Relaxed structures: Pb2HgS3

In Pb2HgS3, every Hg atom was replaced by Zn or Cd. Each began in the structure of Pb2HgS3, and the atoms and the lattice relaxed within its symmetry.

Pb2HgS3 (Immm), unstable to distortion according to a learned potential, relaxed in LDA (CP2K):
{"group": "Immm", "cell": {"a": 4.014, "b": 5.777, "c": 11.901}, "sites": [["Hg", "2d", 0, 0.5, 0], ["Pb", "4j", 0, 0.5, 0.3332], ["S", "2a", 0, 0, 0], ["S", "4i", 0, 0, 0.3473]]}

Pb2ZnS3 (Immm), unstable to distortion according to a learned potential, relaxed in PBEsol (GPAW):
{"group": "Immm", "cell": {"a": 3.843, "b": 5.771, "c": 12.048}, "sites": [["Pb", "4j", 0, 0.5, 0.3316], ["S", "2a", 0, 0, 0], ["S", "4i", 0, 0, 0.3648], ["Zn", "2d", 0, 0.5, 0]]}

Pb2ZnS3 (Immm), unstable to distortion according to a learned potential, relaxed in LDA (CP2K):
{"group": "Immm", "cell": {"a": 3.81, "b": 5.696, "c": 11.881}, "sites": [["Pb", "4j", 0, 0.5, 0.3317], ["S", "2a", 0, 0, 0], ["S", "4i", 0, 0, 0.3642], ["Zn", "2d", 0, 0.5, 0]]}

Pb2CdS3 (Immm), relaxed in LDA (CP2K):
{"group": "Immm", "cell": {"a": 3.992, "b": 5.753, "c": 11.967}, "sites": [["Cd", "2d", 0, 0.5, 0], ["Pb", "4j", 0, 0.5, 0.3332], ["S", "2a", 0, 0, 0], ["S", "4i", 0, 0, 0.3496]]}
